Crystal record: BiNbP2I2 (P2/m)

BiNbP2I2 was derived from InNbP2Br2 (P2/m; itself made from HfSe2 by substitution) by replacing Br by I, then replacing In by Bi.

Structure relaxed by PBE+D3(BJ) in the program VASP.

Computing times, on virtual CPUs of a shared server
Method | k-points | One run
PBE+D3(BJ) (VASP) | 6×10×5 | 3.4 min on 1 CPU
r2SCAN+rVV10 (VASP) | 6×10×5 | 4.7 min on 2 CPUs
One run is the wall time to compute the 6-atom cell from scratch, at fixed geometry with those k-points, plus any analysis of its bands, orbitals and charges, which differs between methods.

A machine-learned potential finds that this structure, once disturbed, distorts and gains at least 194 meV per atom. The density of states is a broadened average over interpolated bands, and can be 20% or more from the value at the Fermi level itself. The formation energy's elemental references include the I2 molecule and orthorhombic P.

data_BiNbP2I2
_symmetry_space_group_name_H-M 'P2/m'
_symmetry_Int_Tables_number 10
_cell_length_a 6.176
_cell_length_b 3.78
_cell_length_c 7.121
_cell_angle_alpha 90
_cell_angle_beta 98.83
_cell_angle_gamma 90
loop_
_atom_site_label
_atom_site_fract_x
_atom_site_fract_y
_atom_site_fract_z
P1 0.2143 0 0.2403
I1 0.6871 0.5 0.3119
Nb1 0 0 0.5
Bi1 0 0.5 0

Property | PBE+D3(BJ)
Formation energy (eV/atom) | −0.030
Volume per atom (Å³) | 27.38
Density of states at E_F (states/eV per atom) | 0.46

It has no band gap in PBE+D3(BJ), and the states at the Fermi level are mainly Nb d and P p.